Relaxed structures: Ag2Cu3

In Ag2Cu3, a fraction x of the Cu atoms was replaced by Pd. Every composition used one cell of 10 atoms with 6 of these sites, and the atoms and the lattice relaxed.

Ag2Cu3 (Fmmm), relaxed in r2SCAN (VASP):
{"group": "Fmmm", "cell": {"a": 3.907, "b": 3.916, "c": 18.12}, "sites": [["Ag", "8i", 0, 0, 0.3964], ["Cu", "4a", 0, 0, 0], ["Cu", "8i", 0, 0, 0.2079]]}

Ag2Cu3 (Fmmm), relaxed in PBEsol (VASP):
{"group": "Fmmm", "cell": {"a": 3.873, "b": 3.879, "c": 18.026}, "sites": [["Ag", "8i", 0, 0, 0.3966], ["Cu", "4a", 0, 0, 0], ["Cu", "8i", 0, 0, 0.2072]]}

Ag2Cu2Pd (Amm2), relaxed in PBEsol (VASP):
{"group": "Amm2", "cell": {"a": 3.867, "b": 3.879, "c": 18.85}, "sites": [["Ag", "2a", 0, 0, 0.3944], ["Ag", "2a", 0, 0, 0.603], ["Ag", "2b", 0.5, 0, 0.1034], ["Ag", "2b", 0.5, 0, 0.894], ["Cu", "2a", 0, 0, 0.2078], ["Cu", "2a", 0, 0, 0.7959], ["Cu", "2b", 0.5, 0, 0.2955], ["Cu", "2b", 0.5, 0, 0.499], ["Pd", "2a", 0, 0, 0.9987], ["Pd", "2b", 0.5, 0, 0.7083]]}

Ag4Cu3Pd3 (Cmmm), relaxed in PBEsol (VASP):
{"group": "Cmmm", "cell": {"a": 3.938, "b": 19.455, "c": 3.778}, "sites": [["Ag", "4i", 0, 0.3994, 0], ["Ag", "4j", 0, 0.1031, 0.5], ["Cu", "2c", 0, 0.5, 0.5], ["Cu", "4i", 0, 0.2043, 0], ["Pd", "2a", 0, 0, 0], ["Pd", "4j", 0, 0.2963, 0.5]]}

Ag4CuPd5 (Amm2), relaxed in PBEsol (VASP):
{"group": "Amm2", "cell": {"a": 3.9, "b": 3.896, "c": 19.783}, "sites": [["Ag", "2a", 0, 0, 0.3981], ["Ag", "2a", 0, 0, 0.603], ["Ag", "2b", 0.5, 0, 0.1031], ["Ag", "2b", 0.5, 0, 0.8985], ["Cu", "2a", 0, 0, 0.2035], ["Pd", "2a", 0, 0, 0.0008], ["Pd", "2a", 0, 0, 0.7957], ["Pd", "2b", 0.5, 0, 0.2953], ["Pd", "2b", 0.5, 0, 0.5009], ["Pd", "2b", 0.5, 0, 0.7011]]}

Ag2Pd3 (Fmmm), relaxed in r2SCAN (VASP):
{"group": "Fmmm", "cell": {"a": 3.949, "b": 3.953, "c": 20.279}, "sites": [["Ag", "8i", 0, 0, 0.3991], ["Pd", "4a", 0, 0, 0], ["Pd", "8i", 0, 0, 0.2019]]}

Ag2Pd3 (Fmmm), relaxed in PBEsol (VASP):
{"group": "Fmmm", "cell": {"a": 3.907, "b": 3.91, "c": 20.036}, "sites": [["Ag", "8i", 0, 0, 0.3992], ["Pd", "4a", 0, 0, 0], ["Pd", "8i", 0, 0, 0.202]]}
